Computed properties of HgMgSeTe (P4/mmm)

This crystal was built from PbSnSeTe (P4/mmm; itself made from PbSnTe2 by substitution) by replacing Pb by Hg, then replacing Sn by Mg.

Method
Quantum ESPRESSO relaxed the cell in PBEsol, with GBRV 1.5 ultrasoft PBEsol pseudopotentials, cutoffs of 60 Ry for the orbitals and 480 Ry for the density, and Gaussian smearing of 0.1 eV. A copy was also relaxed with the machine-learned potential PET-OMat-S.

Computing times, on virtual CPUs of a shared server
Method | k-points | One run
PBEsol (Quantum ESPRESSO) | 10×10×7 | 96 s on 4 CPUs
r2SCAN (VASP) | 10×10×7 | not given
PET-OMat-S | n/a | under 1 s on 1 CPU
One run is the wall time to compute the 4-atom cell from scratch, at fixed geometry with those k-points, plus any analysis of its bands, orbitals and charges, which differs between methods.

A machine-learned potential finds that this structure, once disturbed, distorts and gains at least 81 meV per atom. The density of states is a broadened average over interpolated bands, and can be 20% or more from the value at the Fermi level itself. The Fermi velocity is from interpolated bands, which at times puts it 10 to 20% too low.

Structure
The crystal is tetragonal, P4/mmm (No. 123), with a = 4.071 Å, c = 5.894 Å. Its sites are Se 1b (0, 0, 1/2); Mg 1d (1/2, 1/2, 1/2); Te 1c (1/2, 1/2, 0); Hg 1a (0, 0, 0).

Stability
At 0 K, PET-OMat-S finds it unstable, with imaginary vibration at the zone centre (down to 39i cm⁻¹).

Properties
Property | Method and value
Formation energy (eV/atom) | PBEsol gives −0.518, PET-OMat-S gives −0.472
Volume per atom (Å³) | PBEsol gives 24.42, PET-OMat-S gives 25.74
Bulk modulus (GPa) | PET-OMat-S gives 51
Density of states at E_F (states/eV per atom) | PBEsol gives 0.27
Shear modulus (GPa) | PET-OMat-S gives 24
Debye temperature from elasticity (K) | PET-OMat-S gives 209
Mean Fermi velocity (10⁵ m/s) | PBEsol gives 7.7

It has no band gap in PBEsol, and the states at the Fermi level are mainly Se p and Te p.